Relaxed structures: C7H9NO2Se

A uniaxial stress strained C7H9NO2Se along [001]. Positive strain is tensile. The atoms and the rest of the lattice relaxed, so that the only stress is the imposed one.

C7H9NO2Se (P1), -1.2% uniaxial strain along [001], relaxed in rVV10 (our DFT code):
40
Lattice="-1.2815 4.9397 -0.0051 -2.2368 -0.5497 8.0246 9.8189 -0.0138 0.0319" pbc="T T T"
C 4.902 1.834 0.078
H 2.939 0.95 0.325
O 0.337 3.467 0.278
H 5.396 1.062 0.67
H 7.38 3.216 0.788
O 0.734 1.021 1.824
H 1.997 3.278 2.008
H 4.479 3.352 2.122
H -0.299 2.873 2.227
H 7.741 0.36 2.436
C 2.503 4.04 2.6
C 3.895 4.091 2.669
N -0.868 3.396 2.915
Se 1.117 0.128 3.169
C 3.067 0.06 3.319
C 5.841 0.134 3.431
C 7.341 0.173 3.446
H -0.87 2.936 3.844
H 6.479 4.15 3.765
C 3.677 1.037 4.106
H 7.716 0.957 4.11
C 5.075 1.064 4.156
O 0.546 0.733 4.593
H 3.08 1.756 4.664
H 5.584 1.818 4.759
O -1.732 2.894 5.557
H 0.879 4.027 5.984
H -1.279 -0.086 6.262
H 3.352 4.117 6.327
C 1.388 3.263 6.571
C 2.772 3.307 6.775
N -1.858 0.439 6.942
Se -1.261 2.179 6.973
C 0.682 2.212 7.15
H 5.387 3.126 7.121
C 3.427 2.326 7.541
H 5.384 1.41 7.597
C 4.91 2.387 7.774
H -1.691 0.058 7.894
C 1.284 1.214 7.914

C7H9NO2Se (P1), -1.2% uniaxial strain along [001], relaxed in r2SCAN+D3(BJ) (our DFT code):
40
Lattice="-1.2176 4.9359 -0.0186 -2.0747 -0.5575 7.9839 9.7295 0.0896 0.2125" pbc="T T T"
C 4.955 1.911 0.16
O 0.415 3.391 0.303
H 3.024 0.985 0.396
H 5.461 1.163 0.759
H 7.358 3.389 0.886
O 0.734 0.917 1.817
H 2.11 3.316 2.032
H -0.253 2.884 2.169
H 4.57 3.469 2.237
C 2.566 4.081 2.648
H 7.681 0.517 2.668
C 3.944 4.177 2.766
N -0.758 3.365 2.919
Se 1.099 0.08 3.158
C 3.009 0.063 3.359
C 5.76 0.232 3.571
C 7.247 0.327 3.654
H -0.704 2.873 3.816
H 6.468 4.327 3.988
C 3.557 1.045 4.17
C 4.941 1.122 4.269
H 7.558 1.125 4.321
O 0.494 0.689 4.529
H 2.919 1.73 4.712
H 5.395 1.884 4.892
O -1.455 2.878 5.598
H 1.059 4.008 5.997
H -1 -0.056 6.202
H 3.507 4.172 6.368
C 1.578 3.269 6.595
C 2.948 3.357 6.813
N -1.557 0.444 6.902
Se -1.011 2.149 6.972
C 0.893 2.213 7.169
H 5.554 3.23 7.18
C 3.615 2.405 7.588
H 5.58 1.545 7.722
H -1.42 0.03 7.832
C 5.083 2.509 7.845
C 1.514 1.244 7.943

C7H9NO2Se (P1), +2.4% uniaxial strain along [001], relaxed in HSE06+D3 (VASP):
40
Lattice="-1.3249 4.9869 -0.0067 -2.3124 -0.5571 7.9994 10.1228 -0.0215 0.0265" pbc="T T T"
C 5.046 1.899 0.087
O 0.443 3.394 0.2
H 3.121 0.981 0.337
H 5.55 1.14 0.674
H 7.49 3.3 0.789
O 0.9 0.952 1.807
H 2.066 3.306 2.015
H -0.267 2.95 2.143
H 4.52 3.395 2.137
H 7.801 0.345 2.44
C 2.554 4.068 2.609
C 3.935 4.126 2.682
N -0.753 3.456 2.886
Se 1.241 0.09 3.135
C 3.147 0.027 3.316
C 5.915 0.118 3.438
C 7.41 0.179 3.448
H -0.78 2.962 3.782
H 6.52 4.225 3.788
C 3.755 0.997 4.095
C 5.142 1.035 4.15
H 7.775 0.981 4.086
O 0.637 0.677 4.511
H 3.157 1.709 4.648
H 5.633 1.793 4.75
O -1.582 2.823 5.522
H 0.907 4.023 5.99
H -1.132 -0.084 6.209
H 3.352 4.161 6.323
C 1.425 3.273 6.575
C 2.797 3.346 6.775
N -1.681 0.439 6.893
Se -1.162 2.14 6.927
C 0.735 2.22 7.146
H 5.407 3.23 7.114
C 3.472 2.388 7.531
H 5.439 1.52 7.562
H -1.573 0.046 7.834
C 4.948 2.476 7.753
C 1.366 1.244 7.9

C7H9NO2Se (P1), +2.4% uniaxial strain along [001], relaxed in rVV10 (our DFT code):
40
Lattice="-1.3406 4.8899 -0.0013 -2.4126 -0.5572 8.0306 10.1764 -0.0399 -0.0864" pbc="T T T"
C 5.041 1.819 0.046
O 0.39 3.401 0.21
H 3.082 0.931 0.325
H 5.541 1.053 0.641
H 7.537 3.177 0.723
O 0.876 1.016 1.776
H 2.043 3.215 1.969
H 4.522 3.285 2.049
H -0.287 2.827 2.175
H 7.849 0.311 2.329
C 2.555 3.971 2.563
C 3.949 4.018 2.615
N -0.851 3.353 2.865
Se 1.226 0.121 3.128
C 3.185 0.034 3.295
C 5.97 0.101 3.37
C 7.476 0.143 3.351
H 6.568 4.078 3.683
H -0.865 2.885 3.789
H 7.865 0.942 3.991
C 3.812 0.998 4.083
C 5.213 1.021 4.115
O 0.632 0.733 4.54
H 3.226 1.717 4.654
H 5.727 1.771 4.719
O -1.752 2.838 5.503
H 0.815 3.973 5.948
H -1.315 -0.14 6.204
H 3.287 4.072 6.263
C 1.33 3.217 6.541
C 2.716 3.267 6.73
N -1.903 0.379 6.881
Se -1.321 2.123 6.932
C 0.629 2.174 7.141
H 5.34 3.122 7.068
H 5.356 1.395 7.506
C 3.385 2.298 7.499
C 4.876 2.364 7.711
H -1.741 -0.009 7.83
C 1.245 1.184 7.905

C7H9NO2Se (P1), +2.4% uniaxial strain along [001], other dimensions held, relaxed in r2SCAN+D3(BJ) (our DFT code) (doubtful: a control may not isolate what it is meant to, or may not be quite as described):
40
Lattice="-1.2799 4.9281 -0.0208 -2.1837 -0.5603 7.9751 10.0833 0.0601 0.1828" pbc="T T T"
C 5.101 1.908 0.165
O 0.482 3.346 0.244
H 3.174 0.973 0.398
H 5.607 1.16 0.763
H 7.514 3.337 0.902
O 0.89 0.914 1.779
H 2.167 3.28 2.031
H -0.221 2.886 2.102
H 4.624 3.431 2.232
H 7.806 0.483 2.649
C 2.623 4.047 2.646
C 4.002 4.141 2.763
N -0.724 3.355 2.861
Se 1.21 0.07 3.127
C 3.126 0.039 3.358
C 5.887 0.203 3.566
C 7.38 0.298 3.639
H -0.67 2.846 3.749
H 6.542 4.291 3.971
C 3.682 1.02 4.165
C 5.067 1.094 4.263
H 7.701 1.098 4.301
O 0.573 0.679 4.483
H 3.047 1.711 4.705
H 5.519 1.859 4.885
O -1.393 2.843 5.542
H 1.085 3.995 5.995
H -0.94 -0.084 6.147
H 3.527 4.171 6.368
C 1.605 3.259 6.594
N -1.512 0.405 6.842
C 2.975 3.351 6.815
Se -0.988 2.115 6.93
C 0.92 2.2 7.166
H 5.583 3.276 7.211
C 3.651 2.403 7.587
H 5.632 1.564 7.654
H -1.382 -0.014 7.77
C 5.124 2.513 7.837
C 1.549 1.234 7.938
